Relaxed structures: ZrPtS4

In ZrPtS4, a fraction x of the Pt atoms was replaced by Sn. Every composition used one cell of 12 atoms with 2 of these sites, and the atoms and the lattice relaxed.

Zr2SnPtS8 (C2/m), relaxed in r2SCAN+D3(BJ) (VASP):
{"group": "C2/m", "cell": {"a": 11.634, "b": 7.248, "c": 8.39, "beta": 132.11}, "sites": [["Pt", "2d", 0, 0.5, 0.5], ["S", "4i", 0.2023, 0.5, 0.1603], ["S", "4i", 0.2205, 0, 0.1897], ["S", "8j", 0.0423, 0.2612, 0.3434], ["Sn", "2c", 0, 0, 0.5], ["Zr", "4e", 0.25, 0.25, 0]]}

ZrSnS4 (P2/m), relaxed in r2SCAN+D3(BJ) (VASP):
{"group": "P2/m", "cell": {"a": 5.896, "b": 3.653, "c": 6.411, "beta": 91.51}, "sites": [["S", "2m", 0.246, 0, 0.6666], ["S", "2n", 0.248, 0.5, 0.1672], ["Sn", "1f", 0, 0.5, 0.5], ["Zr", "1a", 0, 0, 0]]}
